EuGeN2 (Cmce)

The starting structure is that of BaSiN2 (Cmce), with Ba replaced by Eu, and Si replaced by Ge.

Method
VASP relaxed the atoms and the lattice in PBE+U, with PBE PAW potentials (N, Ge_d, Eu), a 520 eV cutoff, Gaussian smearing of 0.05 eV, U = 6 eV on Eu f and 5×5×3 k-points along the computed cell's own vectors. The spins are collinear and spin–orbit coupling is left out, so no moment has an orbital part. An atom's moment is the part within a sphere round it, so the atoms' moments needn't add up to the cell's. In a test, a search of spin orders like the one below ended with antiparallel spins for three in four known antiferromagnets, and with parallel ones for seven in eight ferromagnets.

Computing times, on virtual CPUs of a shared Intel Xeon server
Method | k-points | Work | Runs | Total CPU time
PBE+U (VASP) | 5×5×3 | 1 cell of 16 atoms, relaxed | 7 | 6.3 h
A total includes any relaxation, mostly from another method's geometry, and further runs for band edges, spin states, other properties or references, whose cells and meshes can differ.

A machine-learned potential finds that the relaxed structure, once disturbed, distorts and gains about 21 meV per atom or more. The PBE+U formation energy is against the pure elements, each relaxed by the same method. It includes the fitted corrections of Wang et al. (2021) that the Materials Project uses: −0.361 eV for each N. In a test on known compounds, such values lay typically 0.05 eV per atom from measured enthalpies, and over 0.18 in one case of ten. It doesn't show whether the crystal is stable against other compounds.

Structure
The crystal is orthorhombic (Cmce). Its 16-atom cell in POSCAR format:
EuGeN2
1.0
2.863 -5.9151 0
2.863 5.9151 0
0 0 7.2901
N Ge Eu
8 4 4
Direct
0.1098 0.3902 0.75
0.3902 0.1098 0.25
0.8902 0.6098 0.25
0.6098 0.8902 0.75
0.0972 0.9028 0.8909
0.5972 0.4028 0.6091
0.4028 0.5972 0.3909
0.9028 0.0972 0.1091
0.9381 0.0619 0.852
0.5619 0.4381 0.352
0.0619 0.9381 0.148
0.4381 0.5619 0.648
0.1778 0.8222 0.5777
0.8222 0.1778 0.4223
0.3222 0.6778 0.0777
0.6778 0.3222 0.9223

Spin moments in μB, in the same order of atoms:
PBE+U: −0.03 −0.03 −0.03 −0.03 −0.03 −0.03 −0.03 −0.03 0.00 0.00 0.00 0.00 6.73 6.73 6.73 6.73

Results
Net spin moment of the 16-atom cell: PBE+U gives 28.00 μB
Formation energy: PBE+U gives −0.680 eV/atom
Volume: PBE+U gives 15.43 Å³ per atom

In PBE+U the state given has parallel spins, and a gap at the computed k-points. Its spins started with sizes of 7 μB on Eu. The crystal was first relaxed from a start with parallel spins, and two other patterns of signs were then tried at that geometry. The first state is the one given. The nearest other had antiparallel spins that cancel, and lay 3 meV per atom of Eu above it. So small a difference leaves the true order open. The relaxation kept the symmetry of the atoms and their starting spins. Any distortions of under 0.02 Å were then averaged out.